Relaxed structures: Hf2TiWSi8

Shear strain was applied to Hf2TiWSi8 between [001] and [100]. The strain is the decrease of the right angle between them, in hundredths of a radian. Indices refer to the conventional cell of the ordered crystal (C222). Only the atoms relaxed in the strained cells.

Hf2TiWSi8 (C222), +1.12% shear strain between [001] and [100], relaxed in PBE (VASP):
{"group": "C2", "cell": {"a": 8.432, "b": 8.725, "c": 4.891, "beta": 90.64}, "sites": [["Hf", "4c", 0.2499, 0.7506, 0.7523], ["Si", "4c", 0.0945, 0.7486, 0.2519], ["Si", "4c", 0.0945, 0.2514, 0.7456], ["Si", "4c", 0.1537, 0.0001, 0.0001], ["Si", "4c", 0.1579, 0.5001, 0.5002], ["Ti", "2b", 0, 0.9992, 0.5], ["W", "2a", 0, 0.4992, 0]]}

Hf2TiWSi8 (C222), +2.25% shear strain between [001] and [100], relaxed in PBE (VASP):
{"group": "C2", "cell": {"a": 8.433, "b": 8.725, "c": 4.891, "beta": 91.29}, "sites": [["Hf", "4c", 0.2499, 0.7513, 0.7523], ["Si", "4c", 0.0945, 0.7485, 0.2506], ["Si", "4c", 0.0946, 0.2514, 0.7443], ["Si", "4c", 0.1537, 0.0003, 0.0002], ["Si", "4c", 0.1579, 0.5002, 0.5003], ["Ti", "2b", 0, 0.9984, 0.5], ["W", "2a", 0, 0.4983, 0]]}

Hf2TiWSi8 (C222), +3.38% shear strain between [001] and [100], relaxed in PBE (VASP):
{"group": "C2", "cell": {"a": 8.433, "b": 8.725, "c": 4.892, "beta": 91.94}, "sites": [["Hf", "4c", 0.2498, 0.752, 0.7523], ["Si", "4c", 0.0945, 0.7485, 0.2494], ["Si", "4c", 0.0946, 0.2513, 0.7431], ["Si", "4c", 0.1537, 0.0004, 0.0003], ["Si", "4c", 0.1579, 0.5002, 0.5006], ["Ti", "2b", 0, 0.9976, 0.5], ["W", "2a", 0, 0.4975, 0]]}
